Relaxed structures: Au3In2Sn3

Biaxial strain was applied to Au3In2Sn3 in the (010) plane. Positive strain is tensile. Indices refer to the conventional cell of the ordered crystal (Pm). The atoms and the rest of the lattice relaxed, so that the only stress is the imposed one.

Au3In2Sn3 (Pm), -1.2% biaxial strain in the (010) plane, relaxed in PBE (VASP):
{"group": "Pm", "cell": {"a": 6.748, "b": 4.035, "c": 7.52, "beta": 103.25}, "sites": [["Au", "1a", 0.3579, 0, 0.5179], ["Au", "1b", 0.0347, 0.5, 0.0092], ["Au", "1b", 0.6209, 0.5, 0.047], ["In", "1a", 0.3596, 0, 0.1362], ["In", "1b", 0.6628, 0.5, 0.4541], ["Sn", "1a", 0.7425, 0, 0.8069], ["Sn", "1a", 0.9556, 0, 0.2827], ["Sn", "1b", 0.266, 0.5, 0.7459]]}

Au3In2Sn3 (Pm), -2.4% biaxial strain in the (010) plane, relaxed in PBE (VASP):
{"group": "Pm", "cell": {"a": 6.666, "b": 4.119, "c": 7.429, "beta": 103.25}, "sites": [["Au", "1a", 0.3687, 0, 0.5219], ["Au", "1b", 0.0348, 0.5, 0.0156], ["Au", "1b", 0.6117, 0.5, 0.0401], ["In", "1a", 0.3596, 0, 0.1328], ["In", "1b", 0.6678, 0.5, 0.4541], ["Sn", "1a", 0.7461, 0, 0.8131], ["Sn", "1a", 0.9594, 0, 0.2881], ["Sn", "1b", 0.2519, 0.5, 0.7342]]}

Au3In2Sn3 (Pm), -3.6% biaxial strain in the (010) plane, relaxed in PBE (VASP):
{"group": "Pm", "cell": {"a": 6.584, "b": 4.211, "c": 7.337, "beta": 103.25}, "sites": [["Au", "1a", 0.3942, 0, 0.5323], ["Au", "1b", 0.0315, 0.5, 0.0251], ["Au", "1b", 0.5891, 0.5, 0.0227], ["In", "1a", 0.3569, 0, 0.128], ["In", "1b", 0.6747, 0.5, 0.4478], ["Sn", "1a", 0.7572, 0, 0.8285], ["Sn", "1a", 0.9765, 0, 0.3065], ["Sn", "1b", 0.2199, 0.5, 0.7091]]}

Au3In2Sn3 (Pm), -3.6% biaxial strain in the (010) plane, other dimensions held, relaxed in PBE (VASP):
{"group": "Pm", "cell": {"a": 6.584, "b": 3.95, "c": 7.337, "beta": 103.25}, "sites": [["Au", "1a", 0.3882, 0, 0.5371], ["Au", "1b", 0.0369, 0.5, 0.044], ["Au", "1b", 0.5901, 0.5, 0.0026], ["In", "1a", 0.3662, 0, 0.1379], ["In", "1b", 0.6696, 0.5, 0.4412], ["Sn", "1a", 0.7761, 0, 0.8092], ["Sn", "1a", 0.976, 0, 0.3141], ["Sn", "1b", 0.1969, 0.5, 0.7138]]}
